Y2Pt2AsSb (R3m)

This crystal was derived from Y2Pt2BiSb (R3m; itself made from YNiBi by substitution) by replacing Bi by As.

Structure relaxed by PBE in the program VASP. Relaxed separately: the machine-learned potential MACE-MPA-0, r2SCAN+rVV10 (VASP) and PBEsol (GPAW).

Computing times, on virtual CPUs of a shared server
Method | k-points | One run
PBE (VASP) | 6×6×6 | not given
PBEsol (GPAW) | 6×6×6 | 4.9 min on 2 CPUs
r2SCAN+rVV10 (VASP) | 6×6×6 | not given
HSE06 (VASP) | 4×4×4 | not given
MACE-MPA-0 | n/a | under 1 s on 1 CPU
One run is the wall time to compute the 6-atom cell from scratch, at fixed geometry with those k-points, plus any analysis of its bands, orbitals and charges, which differs between methods.

Formation energy (eV/atom): PBE gives −1.168, MACE-MPA-0 gives −1.145, r2SCAN+rVV10 gives −1.306, PBEsol gives −1.178
Volume per atom (Å³): PBE gives 23.16, MACE-MPA-0 gives 22.99, r2SCAN+rVV10 gives 22.63, PBEsol gives 22.21
Bulk modulus (GPa): PBE gives 100, MACE-MPA-0 gives 105
Highest TO phonon at Γ (cm⁻¹): PBE gives 197, MACE-MPA-0 gives 178

It has no band gap in PBE.

At 0 K, PBE finds no imaginary vibration at the zone centre.

The crystal is trigonal, R3m (No. 160, hexagonal axes), with a = 4.619 Å, c = 22.567 Å. Its sites are Y 3a (0, 0, 0.7474), 3a (0, 0, 0.2529); Sb 3a (0, 0, 0.4992); Pt 3a (0, 0, 0.1250), 3a (0, 0, 0.6243); As 3a (0, 0, 0.0012).